Crystal record: SnGeO2Te2 (Cmmm)

This crystal was derived from PbGeO2S2 (Cmmm; itself made from GeO2 by substitution) by replacing Pb by Sn, then replacing S by Te.

How was it computed?
Structure relaxed by PBE in the program VASP. Relaxed separately: the machine-learned potential SevenNet-0.

Computing times, on virtual CPUs of a shared server
Method | k-points | One run
PBE (VASP) | 7×7×10 | 3.1 min on 2 CPUs
MS2 (VASP) | 7×7×10 | 3.3 min on 4 CPUs
SevenNet-0 | n/a | under 1 s on 1 CPU
One run is the wall time to compute the 6-atom cell from scratch, at fixed geometry with those k-points, plus any analysis of its bands, orbitals and charges, which differs between methods.

The cell's proportions changed by 47% as it relaxed. A machine-learned potential finds that this structure, once disturbed, distorts and gains at least 49 meV per atom. The density of states is a broadened average over interpolated bands, and can be 20% or more from the value at the Fermi level itself.

Where are the atoms?
The crystal is orthorhombic (Cmmm). Its primitive cell in extended XYZ format, in Å:
6
Lattice="3.4337 -5.8673 0 3.4337 5.8673 0 0 0 3.2157" pbc="T T T"
O 5.498 0 1.608
O 1.37 0 1.608
Te 3.434 2.865 0
Te 3.434 -2.865 0
Ge 3.434 0 1.608
Sn 0 0 0

What is known of its stability?
At 0 K, SevenNet-0 finds it unstable, with imaginary vibration at the zone centre (down to 157i cm⁻¹).

What does the calculation predict?
Property | Method and value
Formation energy (eV/atom) | PBE gives −0.595, SevenNet-0 gives −0.607
Volume per atom (Å³) | PBE gives 21.60, SevenNet-0 gives 21.42
Bulk modulus (GPa) | SevenNet-0 gives 65
Density of states at E_F (states/eV per atom) | PBE gives 0.30

It has no band gap in PBE.